Crystal record: CsRbLi4Br6 (C2/m)

This crystal was modelled from CsLi2I3 (Immm; itself made from CsLi2Br3 by substitution) by replacing 50% of the Cs by Rb in an ordered pattern, then replacing I by Br.

The geometry is from PBE (GPAW, 450 eV cutoff) under symmetry constraints. Single-point runs followed with the hybrid HSE06@PBE (GPAW) and r2SCAN+rVV10 (VASP). Values from the machine-learned potential PET-OMAD-S follow a separate relaxation.

Computing times, on virtual CPUs of a shared server
Method | k-points | One run
PBE (GPAW) | 4×3×4 | 2.3 min on 2 CPUs
r2SCAN+rVV10 (VASP) | 4×3×4 | not given
HSE06@PBE (GPAW) | 2×2×2 | 78 s on 2 CPUs
PET-OMAD-S | n/a | under 1 s on 1 CPU
One run is the wall time to compute the 12-atom cell from scratch, at fixed geometry with those k-points, plus any analysis of its bands, orbitals and charges, which differs between methods.

A machine-learned potential finds that this structure, once disturbed, distorts and gains at least 6 meV per atom. The formation energy's elemental references include the Br2 molecule.

The crystal is monoclinic, C2/m (No. 12), with a = 7.315 Å, b = 13.506 Å, c = 7.313 Å, β = 102.3°. Its sites are Li 4h (0, 0.1907, 1/2), 4g (0, 0.3086, 0); Br 8j (0.258, 0.2145, 0.251), 2c (0, 0, 1/2), 2b (0, 1/2, 0); Rb 2d (0, 1/2, 1/2); Cs 2a (0, 0, 0).

Band gap (eV): PBE gives 4.21, HSE06@PBE gives 5.25, r2SCAN+rVV10 gives 4.79
Formation energy (eV/atom): PBE gives −1.705, PET-OMAD-S gives −1.726
Volume per atom (Å³): PBE gives 29.41, PET-OMAD-S gives 27.45
Bulk modulus (GPa): PET-OMAD-S gives 20
Harmonic-mean electron mass (m_e): PBE gives 0.365
Harmonic-mean hole mass (m_e): PBE gives 0.99
Highest TO phonon at Γ (cm⁻¹): PET-OMAD-S gives 325

In PBE the gap is direct; the valence edge is mainly Br p.

At 0 K, local-orbital PBEsol in the program SIESTA finds no imaginary vibration at the zone centre.